Relaxed structures: Zn6SeS2Te3

In Zn6SeS2Te3, one Zn atom in 18 (next to 2 S, 1 Se and 1 Te) was replaced by Li, Al or Ga. All runs used one cell of 36 atoms, in which the atoms and the lattice relaxed.

Li substituting for Zn (next to 2 S, 1 Se and 1 Te) in Zn6SeS2Te3 (P31m), 1 in 18, relaxed in PBEsol:
36
Lattice="-3.5099 -6.0739 -6.7348 3.5016 -6.065 6.731 -7.0151 -0.0027 6.7348" pbc="T T T"
S -3.62 -6.083 -5.886
Zn -3.554 -6.075 -3.61
Zn -1.211 -6.004 0.121
Zn -1.24 -10.228 0.162
Zn -4.627 -8.127 0.17
Zn -4.731 -4.097 0.168
Zn -1.103 -2.002 0.168
Li -8.252 -5.963 0.33
S -3.519 -10.126 0.816
Se -6.987 -8.153 0.829
Se 0.001 -8.103 0.796
S -3.512 -6.077 0.802
S -6.954 -3.96 0.849
S 0.002 -4.048 0.802
Se -3.507 -2.028 0.82
Zn -3.543 -10.167 3.124
Zn -3.518 -6.074 3.11
Zn -6.994 -4.014 3.125
Zn 0.003 -4.042 3.11
Zn -7.005 -8.123 3.224
Zn -0.001 -8.1 3.218
Zn -3.533 -1.983 3.241
Te -1.205 -10.13 4.246
Te -4.642 -8.101 4.243
Te -8.204 -6.045 4.204
Te -1.187 -6.046 4.226
Te -4.678 -4.071 4.251
Te -1.152 -2.036 4.251
Zn -4.554 -8.094 6.896
Zn -1.213 -6.002 6.883
Zn -4.68 -4.11 6.904
S -3.503 -6.069 7.551
Zn -3.455 -6.069 9.858
Te -4.657 -8.075 10.981
Te -1.19 -6.042 11.04
Te -4.695 -4.084 10.978

Al substituting for Zn (next to 2 S, 1 Se and 1 Te) in Zn6SeS2Te3 (P31m), 1 in 18, relaxed in PBEsol:
36
Lattice="-3.5478 -6.1451 -6.6614 3.55 -6.1488 6.6636 -7.0957 0.0001 6.6614" pbc="T T T"
S -3.533 -6.144 -5.876
Zn -3.542 -6.147 -3.536
Zn -1.248 -10.284 0.151
Zn -4.6 -8.197 0.153
Al -8.32 -6.073 0.231
Zn -1.224 -6.073 0.159
Zn -4.732 -4.164 0.154
Zn -1.123 -2.081 0.154
S -3.55 -10.25 0.829
Se -7.095 -8.194 0.787
Se -0.004 -8.186 0.803
S -3.534 -6.145 0.802
S -7.104 -4.109 0.786
S -0.007 -4.108 0.802
Se -3.554 -2.037 0.832
Zn -3.535 -10.228 3.146
Zn -3.535 -6.145 3.118
Zn -7.097 -4.102 3.125
Zn -0.006 -4.108 3.118
Zn -7.096 -8.192 3.238
Zn -0.002 -8.189 3.234
Zn -3.54 -2.062 3.263
Te -1.183 -10.271 4.177
Te -4.706 -8.186 4.174
Te -8.29 -6.124 4.175
Te -1.194 -6.125 4.191
Te -4.749 -4.131 4.176
Te -1.144 -2.049 4.176
Zn -4.661 -8.158 6.812
Zn -1.225 -6.072 6.827
Zn -4.792 -4.211 6.815
S -3.539 -6.147 7.491
Zn -3.566 -6.149 9.807
Te -4.705 -8.208 10.838
Te -4.749 -4.114 10.835
Te -1.196 -6.122 10.876

Ga substituting for Zn (next to 2 S, 1 Se and 1 Te) in Zn6SeS2Te3 (P31m), 1 in 18, spin-polarized, relaxed in PBEsol:
36
Lattice="-3.5526 -6.1437 -6.6737 3.544 -6.1385 6.6734 -7.0968 -0.0048 6.6737" pbc="T T T"
S -3.679 -6.158 -5.851
Zn -3.584 -6.146 -3.534
Zn -1.273 -10.301 0.148
Zn -1.225 -6.076 0.114
Zn -4.611 -8.206 0.15
Ga -8.326 -6.073 0.239
Zn -4.731 -4.142 0.152
Zn -1.147 -2.072 0.152
S -3.562 -10.242 0.828
Se -7.049 -8.286 0.817
Se -0.004 -8.191 0.795
S -3.539 -6.143 0.799
S -0.01 -4.105 0.799
S -7.023 -3.996 0.823
Se -3.557 -2.037 0.836
Zn -3.548 -10.223 3.148
Zn -3.541 -6.145 3.118
Zn -7.082 -4.073 3.139
Zn -0.007 -4.105 3.118
Zn -0.007 -8.186 3.227
Zn -7.096 -8.204 3.251
Zn -3.542 -2.063 3.269
Te -8.302 -6.115 4.14
Te -1.199 -10.25 4.193
Te -4.709 -8.179 4.189
Te -1.199 -6.121 4.191
Te -4.742 -4.132 4.195
Te -1.15 -2.059 4.195
Zn -4.639 -8.152 6.821
Zn -1.233 -6.062 6.826
Zn -4.784 -4.214 6.824
S -3.546 -6.141 7.501
Zn -3.569 -6.142 9.821
Te -4.72 -8.19 10.866
Te -1.201 -6.117 10.852
Te -4.759 -4.115 10.863
